Relaxed structures: LaSb

The outermost plane of La on both faces of a (001) film of LaSb was replaced by Sc, Er or Lu. The film has 8 atoms in its cell. They relaxed, at the in-plane lattice that an earlier step gave it.

A (001) film of LaSb, about 13 Å thick, relaxed in PBE (VASP):
8
Lattice="4.6275 0 0 0 4.6275 0 0 0 22.8191" pbc="T T F"
Sb 2.314 2.314 6.458
La 0 0 6.605
Sb 0 0 9.794
La 2.314 2.314 9.756
Sb 2.314 2.314 13.025
La 0 0 13.063
La 2.314 2.314 16.214
Sb 0 0 16.361

A (001) film of LaSb, about 13 Å thick, with Sc for the outermost La, relaxed in PBE (VASP):
8
Lattice="4.6275 0 0 0 4.6275 0 0 0 22.9025" pbc="T T F"
Sb 2.314 2.314 6.604
Sc 0 0 6.949
Sb 0 0 9.821
La 2.314 2.314 9.804
La 0 0 13.099
Sb 2.314 2.314 13.082
Sc 2.314 2.314 15.954
Sb 0 0 16.298

A (001) film of LaSb, about 13 Å thick, with Lu for the outermost La, relaxed in PBE (VASP):
8
Lattice="4.6275 0 0 0 4.6275 0 0 0 22.9025" pbc="T T F"
Sb 2.314 2.314 6.542
Lu 0 0 6.859
Sb 0 0 9.838
La 2.314 2.314 9.789
La 0 0 13.114
Sb 2.314 2.314 13.064
Lu 2.314 2.314 16.043
Sb 0 0 16.36
